Relaxed structures: InGaAlSb3

The amount of Ge in InGaAlSb3 was varied, by putting it in place of one Sb atom (next to 2 Ga and 2 In) in cells of 30 and 12 atoms. In each cell the atoms and the lattice relaxed.

Ge substituting for Sb (next to 2 Ga and 2 In) in InGaAlSb3 (Imm2), 6.67% Ge, relaxed in PBEsol (VASP):
30
Lattice="8.7869 -4.4061 0 4.3951 8.8154 0 6.591 2.2047 9.3762" pbc="T T T"
Ga 4.535 4.406 0.04
Ga 8.648 4.411 0.04
Sb 2.196 -0.024 1.443
Sb 6.592 0.025 1.443
Sb 11.022 0.001 1.411
Ge 6.591 4.408 1.395
Sb 10.948 4.409 1.411
In 6.593 2.359 3.002
In 6.59 6.458 3.002
In 10.994 -2.201 3.123
In 10.985 2.205 3.126
In 10.976 6.612 3.123
Sb 4.437 2.203 4.801
Sb 8.751 2.215 4.796
Sb 13.219 2.195 4.796
Sb 8.745 6.614 4.801
Sb 13.182 6.613 4.829
Al 8.779 0.017 6.315
Al 13.169 -0.003 6.311
Al 8.801 4.414 6.311
Al 13.191 4.393 6.315
Al 8.789 8.816 6.315
Sb 10.973 -0.02 7.846
Sb 15.378 0.002 7.828
Sb 10.996 4.43 7.846
Sb 15.381 4.434 7.85
Sb 10.984 8.792 7.85
Ga 6.586 2.201 9.324
Ga 10.985 2.205 9.313
Ga 15.384 2.209 9.324

Ge substituting for Sb (next to 2 Ga and 2 In) in InGaAlSb3 (Imm2), 16.7% Ge, relaxed in PBEsol (VASP):
12
Lattice="4.3541 4.3261 0 4.3514 -4.3233 0 -2.1771 -2.163 -9.4519" pbc="T T T"
Ga 2.281 -2.171 -9.419
Ga 6.423 -2.151 -9.419
Ge 4.352 -2.161 -8.076
Sb -0.001 -2.162 -8.026
In 4.344 -4.184 -6.388
In 4.36 -0.138 -6.388
Sb 2.176 0.001 -4.634
Sb 6.529 0.002 -4.612
Al 2.157 -2.149 -3.075
Al 2.195 2.151 -3.075
Sb 4.352 -2.161 -1.541
Sb 4.353 2.164 -1.509
